Relaxed structures: YCrO3

Biaxial strain was applied to YCrO3 in the (001) plane. Positive strain is tensile. Indices refer to the conventional cell of the ordered crystal (Pnma). The atoms and the rest of the lattice relaxed, so that the only stress is the imposed one.

YCrO3 (Pnma), -1.5% biaxial strain in the (001) plane, spin-polarized, not the ground state, relaxed in PBEsol (Quantum ESPRESSO):
{"group": "Pnma", "cell": {"a": 5.442, "b": 7.378, "c": 5.275}, "sites": [["Cr", "4a", 0, 0, 0], ["O", "4c", 0.0351, 0.75, 0.1099], ["O", "8d", 0.1977, 0.5544, 0.6947], ["Y", "4c", 0.0672, 0.25, 0.4839]]}

YCrO3 (Pnma), +1.5% biaxial strain in the (001) plane, spin-polarized, not the ground state, relaxed in PBEsol (Quantum ESPRESSO):
{"group": "Pnma", "cell": {"a": 5.608, "b": 7.603, "c": 5.119}, "sites": [["Cr", "4a", 0, 0, 0], ["O", "4c", 0.0372, 0.75, 0.1069], ["O", "8d", 0.1971, 0.5561, 0.6891], ["Y", "4c", 0.0741, 0.25, 0.4764]]}

YCrO3 (Pnma), +3% biaxial strain in the (001) plane, spin-polarized, not the ground state, relaxed in PBEsol (Quantum ESPRESSO):
{"group": "Pnma", "cell": {"a": 5.691, "b": 7.715, "c": 5.044}, "sites": [["Cr", "4a", 0, 0, 0], ["O", "4c", 0.0379, 0.75, 0.1052], ["O", "8d", 0.1971, 0.5571, 0.6868], ["Y", "4c", 0.077, 0.25, 0.4726]]}

YCrO3 (Pnma), +3% biaxial strain in the (001) plane, other dimensions held, spin-polarized, not the ground state, relaxed in PBEsol (Quantum ESPRESSO):
{"group": "Pnma", "cell": {"a": 5.691, "b": 7.715, "c": 5.196}, "sites": [["Cr", "4a", 0, 0, 0], ["O", "4c", 0.0402, 0.75, 0.1091], ["O", "8d", 0.1983, 0.5578, 0.6921], ["Y", "4c", 0.0736, 0.25, 0.476]]}
